Relaxed structures: SrGeH6

In SrGeH6, a fraction x of the Ge atoms was replaced by Si. Every composition used one cell of 16 atoms with 2 of these sites, and the atoms and the lattice relaxed.

SrGeH6 (R-3m), relaxed in HSE06 (VASP):
{"group": "R-3m", "cell": {"a": 6.74, "c": 6.31}, "sites": [["Ge", "3b", 0, 0, 0.5], ["H", "18h", 0.1041, 0.552, 0.3258], ["Sr", "3a", 0, 0, 0]]}

SrGeH6 (R-3m), relaxed in PBEsol (GPAW):
{"group": "R-3m", "cell": {"a": 6.633, "c": 6.235}, "sites": [["Ge", "3b", 0, 0, 0.5], ["H", "18h", 0.0984, 0.5492, 0.3308], ["Sr", "3a", 0, 0, 0]]}

SrGeH6 (R-3m), relaxed in SCAN (GPAW):
{"group": "R-3m", "cell": {"a": 6.682, "c": 6.292}, "sites": [["Ge", "3b", 0, 0, 0.5], ["H", "18h", 0.102, 0.551, 0.3265], ["Sr", "3a", 0, 0, 0]]}

SrGeH6 (R-3m), relaxed in revM06 (VASP):
{"group": "R-3m", "cell": {"a": 6.791, "c": 6.383}, "sites": [["Ge", "3b", 0, 0, 0.5], ["H", "18h", 0.1049, 0.5524, 0.3243], ["Sr", "3a", 0, 0, 0]]}

SrGeH6 (R-3m), relaxed in PBEsol+D3 (SIESTA):
{"group": "R-3m", "cell": {"a": 6.615, "c": 6.204}, "sites": [["Ge", "3b", 0, 0, 0.5], ["H", "18h", 0.0969, 0.5484, 0.3319], ["Sr", "3a", 0, 0, 0]]}

Sr2SiGeH12 (R-3m), relaxed in PBEsol (GPAW):
{"group": "R-3m", "cell": {"a": 6.571, "c": 12.383}, "sites": [["Ge", "3b", 0, 0, 0.5], ["H", "18h", 0.0972, 0.5486, 0.084], ["H", "18h", 0.1068, 0.5534, 0.5888], ["Si", "3a", 0, 0, 0], ["Sr", "6c", 0, 0, 0.2489]]}

Sr2SiGeH12 (R-3m), relaxed in r2SCAN (VASP):
{"group": "R-3m", "cell": {"a": 6.657, "c": 12.54}, "sites": [["Ge", "3b", 0, 0, 0.5], ["H", "18h", 0.1022, 0.5511, 0.0869], ["H", "18h", 0.1108, 0.2217, 0.9242], ["Si", "3a", 0, 0, 0], ["Sr", "6c", 0, 0, 0.2489]]}

Sr2SiGeH12 (R-3m), relaxed in SCAN (GPAW):
{"group": "R-3m", "cell": {"a": 6.617, "c": 12.492}, "sites": [["Ge", "3b", 0, 0, 0.5], ["H", "18h", 0.1006, 0.5503, 0.0863], ["H", "18h", 0.1105, 0.5552, 0.5906], ["Si", "3a", 0, 0, 0], ["Sr", "6c", 0, 0, 0.249]]}

Sr2SiGeH12 (R-3m), relaxed in revM06 (VASP):
{"group": "R-3m", "cell": {"a": 6.72, "c": 12.644}, "sites": [["Ge", "3b", 0, 0, 0.5], ["H", "18h", 0.1032, 0.5516, 0.0873], ["H", "18h", 0.11, 0.22, 0.9251], ["Si", "3a", 0, 0, 0], ["Sr", "6c", 0, 0, 0.2487]]}

Sr2SiGeH12 (R-3m), relaxed in PBEsol+D3 (SIESTA):
{"group": "R-3m", "cell": {"a": 6.548, "c": 12.318}, "sites": [["Ge", "3b", 0, 0, 0.5], ["H", "18h", 0.0956, 0.5478, 0.0835], ["H", "18h", 0.1046, 0.5523, 0.588], ["Si", "3a", 0, 0, 0], ["Sr", "6c", 0, 0, 0.2487]]}

SrSiH6 (R-3m), relaxed in HSE06 (VASP):
{"group": "R-3m", "cell": {"a": 6.61, "c": 6.204}, "sites": [["H", "18h", 0.1104, 0.5552, 0.3194], ["Si", "3b", 0, 0, 0.5], ["Sr", "3a", 0, 0, 0]]}

SrSiH6 (R-3m), relaxed in PBEsol (GPAW):
{"group": "R-3m", "cell": {"a": 6.503, "c": 6.148}, "sites": [["H", "18h", 0.1053, 0.5527, 0.3233], ["Si", "3b", 0, 0, 0.5], ["Sr", "3a", 0, 0, 0]]}

SrSiH6 (R-3m), relaxed in r2SCAN (VASP):
{"group": "R-3m", "cell": {"a": 6.587, "c": 6.224}, "sites": [["H", "18h", 0.11, 0.555, 0.319], ["Si", "3b", 0, 0, 0.5], ["Sr", "3a", 0, 0, 0]]}

SrSiH6 (R-3m), relaxed in SCAN (GPAW):
{"group": "R-3m", "cell": {"a": 6.545, "c": 6.202}, "sites": [["H", "18h", 0.1088, 0.5544, 0.3196], ["Si", "3b", 0, 0, 0.5], ["Sr", "3a", 0, 0, 0]]}

SrSiH6 (R-3m), relaxed in revM06 (VASP):
{"group": "R-3m", "cell": {"a": 6.642, "c": 6.264}, "sites": [["H", "18h", 0.1109, 0.2218, 0.6508], ["Si", "3b", 0, 0, 0.5], ["Sr", "3a", 0, 0, 0]]}

SrSiH6 (R-3m), relaxed in PBEsol+D3 (SIESTA):
{"group": "R-3m", "cell": {"a": 6.473, "c": 6.116}, "sites": [["H", "18h", 0.1031, 0.5515, 0.325], ["Si", "3b", 0, 0, 0.5], ["Sr", "3a", 0, 0, 0]]}
